Relaxed structures: NbZn3

In NbZn3, every Zn atom was replaced by Rh, W or Ir. Each began in the structure of NbZn3, and the atoms and the lattice relaxed within its symmetry.

NbZn3 (Pm-3m), relaxed in PBEsol (VASP):
{"group": "Pm-3m", "cell": {"a": 3.878}, "sites": [["Nb", "1a", 0, 0, 0], ["Zn", "3c", 0, 0.5, 0.5]]}

NbRh3 (Pm-3m), relaxed in PBE (SIESTA):
{"group": "Pm-3m", "cell": {"a": 3.897}, "sites": [["Nb", "1a", 0, 0, 0], ["Rh", "3c", 0, 0.5, 0.5]]}

NbIr3 (Pm-3m), relaxed in PBEsol (VASP):
{"group": "Pm-3m", "cell": {"a": 3.882}, "sites": [["Ir", "3c", 0, 0.5, 0.5], ["Nb", "1a", 0, 0, 0]]}

NbW3 (Pm-3m), held on the lattice of NbZn3, relaxed in PBEsol (VASP):
{"group": "Pm-3m", "cell": {"a": 3.878}, "sites": [["Nb", "1a", 0, 0, 0], ["W", "3c", 0, 0.5, 0.5]]}

NbW3 (Pm-3m), held on the lattice of NbZn3, relaxed in PBE (SIESTA):
{"group": "Pm-3m", "cell": {"a": 3.916}, "sites": [["Nb", "1a", 0, 0, 0], ["W", "3c", 0, 0.5, 0.5]]}
